Relaxed structures: WMoTe4

Biaxial strain was applied to WMoTe4 in the (0001) plane. Positive strain is tensile. The atoms and the rest of the lattice relaxed, so that the only stress is the imposed one.

WMoTe4 (P-6m2), -0.8% biaxial strain in the (0001) plane, relaxed in rev-vdW-DF2 (VASP):
{"group": "P-6m2", "cell": {"a": 3.507, "c": 14.145}, "sites": [["Mo", "1a", 0, 0, 0], ["Te", "2g", 0, 0, 0.3703], ["Te", "2h", "1/3", "2/3", 0.1291], ["W", "1d", "1/3", "2/3", 0.5]]}

WMoTe4 (P-6m2), -1.6% biaxial strain in the (0001) plane, relaxed in rev-vdW-DF2 (VASP):
{"group": "P-6m2", "cell": {"a": 3.478, "c": 14.205}, "sites": [["Mo", "1a", 0, 0, 0], ["Te", "2g", 0, 0, 0.37], ["Te", "2h", "1/3", "2/3", 0.1293], ["W", "1d", "1/3", "2/3", 0.5]]}

WMoTe4 (P-6m2), -2.4% biaxial strain in the (0001) plane, relaxed in rev-vdW-DF2 (VASP):
{"group": "P-6m2", "cell": {"a": 3.45, "c": 14.265}, "sites": [["Mo", "1a", 0, 0, 0], ["Te", "2g", 0, 0, 0.3697], ["Te", "2h", "1/3", "2/3", 0.1296], ["W", "1d", "1/3", "2/3", 0.5]]}

WMoTe4 (P-6m2), -2.4% biaxial strain in the (0001) plane, other dimensions held, relaxed in rev-vdW-DF2 (VASP):
{"group": "P-6m2", "cell": {"a": 3.45, "c": 14.09}, "sites": [["Mo", "1a", 0, 0, 0], ["Te", "2g", 0, 0, 0.3683], ["Te", "2h", "1/3", "2/3", 0.131], ["W", "1d", "1/3", "2/3", 0.5]]}
